Computed properties of KAlS2 (R-3m)

This crystal was modelled from KInS2 (R-3m) by replacing In by Al.

VASP relaxed the cell in r2SCAN, with PBE PAW potentials (Al, S, K_sv), a 500 eV cutoff, Gaussian smearing of 0.02 eV. A copy was also relaxed with the hybrid HSE06 (VASP).

Computing times, on virtual CPUs of a shared AMD EPYC server
Method | k-points | One run
r2SCAN (VASP) | 9×9×9 | not given
SCAN (GPAW) | 9×9×9 | 13 min on 2 CPUs
DD-r2SCANH (VASP) | 5×5×5 | not given
HSE06 (VASP) | 4×4×4 | not given
One run is the wall time to compute the 4-atom cell from scratch, at fixed geometry with those k-points, plus any analysis of its bands, orbitals and charges, which differs between methods. One run of DD-r2SCANH (VASP) leaves out the run for its permittivity. Semilocal runs correct the energies, forces and stresses of HSE06 (VASP) for a coarse k-mesh, and a single run's time leaves them out.

The formation energy's elemental references include the S8 molecule. For the thermal conductivity, force constants were fitted to randomly displaced supercells, with k-meshes of their own, for the phonons' Boltzmann equation with three-phonon, four-phonon and isotope scattering. The crystal is perfect, ordered and at its 0 K volume, and conduction and scattering by electrons are left out. With r2SCAN or PBEsol, half of about 90 measured crystals came within a fifth and nine in ten within a factor of 2, not counting the softest and most anharmonic, for which no value is given. Heat that tunnels between modes is added, by Wigner's formula. Where no program gave Born charges under r2SCAN, PBEsol's were used, which in eleven tests changed a value by up to 4%. A learned potential lacks long-range dipole forces, and is typically 10 to 25% from DFT. The HSE06 k-mesh is coarse, which can put its gap about 0.05 eV off.

Property | r2SCAN | HSE06
Band gap (eV) | 3.27 | 3.74
Formation energy (eV/atom) | −1.368 | −1.261
Volume per atom (Å³) | 20.44 | 20.42
Mean lattice thermal conductivity at 300 K (W/(m K)) | 4.82 | n/a

In r2SCAN the gap is indirect; the valence edge is mainly S p; the conduction edge is mainly Al s.

At 0 K, r2SCAN finds no imaginary vibration at the zone centre.

data_KAlS2
_symmetry_space_group_name_H-M 'R-3m'
_symmetry_Int_Tables_number 166
_cell_length_a 3.617
_cell_length_b 3.617
_cell_length_c 21.647
_cell_angle_alpha 90
_cell_angle_beta 90
_cell_angle_gamma 120
loop_
_atom_site_label
_atom_site_fract_x
_atom_site_fract_y
_atom_site_fract_z
S1 0 0 0.2266
K1 0 0 0
Al1 0 0 0.5